Relaxed structures: Al2AsP

In Al2AsP, one P atom in 8 was replaced by Ge, Se or Sn. All runs used one cell of 32 atoms, in which the atoms and the lattice relaxed.

Ge substituting for P in Al2AsP (P-4m2), 1 in 8, relaxed in PBEsol (VASP):
{"group": "I-42m", "cell": {"a": 11.193, "c": 11.171}, "sites": [["Al", "8i", 0.1236, 0.1236, 0.6214], ["Al", "8i", 0.1286, 0.1286, 0.1215], ["Al", "16j", 0.1245, 0.3749, 0.8802], ["As", "16j", 0.0002, 0.2512, 0.2506], ["Ge", "2a", 0, 0, 0], ["P", "2b", 0, 0, 0.5], ["P", "4c", 0, 0.5, 0], ["P", "8i", 0.2474, 0.2474, 0.5]]}

Se substituting for P in Al2AsP (P-4m2), 1 in 8, relaxed in PBEsol (VASP):
{"group": "I-42m", "cell": {"a": 11.17, "c": 11.152}, "sites": [["Al", "8i", 0.1244, 0.1244, 0.6192], ["Al", "8i", 0.1331, 0.1331, 0.1274], ["Al", "16j", 0.1241, 0.3751, 0.3805], ["As", "16j", 0.0017, 0.2509, 0.7494], ["P", "2b", 0, 0, 0.5], ["P", "4c", 0, 0.5, 0], ["P", "8i", 0.2487, 0.2487, 0.4986], ["Se", "2a", 0, 0, 0]]}

Sn substituting for P in Al2AsP (P-4m2), 1 in 8, relaxed in PBEsol (VASP):
{"group": "I-42m", "cell": {"a": 11.249, "c": 11.211}, "sites": [["Al", "8i", 0.1224, 0.1224, 0.6215], ["Al", "8i", 0.1364, 0.1364, 0.1282], ["Al", "16j", 0.1238, 0.3754, 0.8811], ["As", "16j", 0.0003, 0.2529, 0.748], ["P", "2b", 0, 0, 0.5], ["P", "4c", 0, 0.5, 0], ["P", "8i", 0.2449, 0.2449, 0.4994], ["Sn", "2a", 0, 0, 0]]}
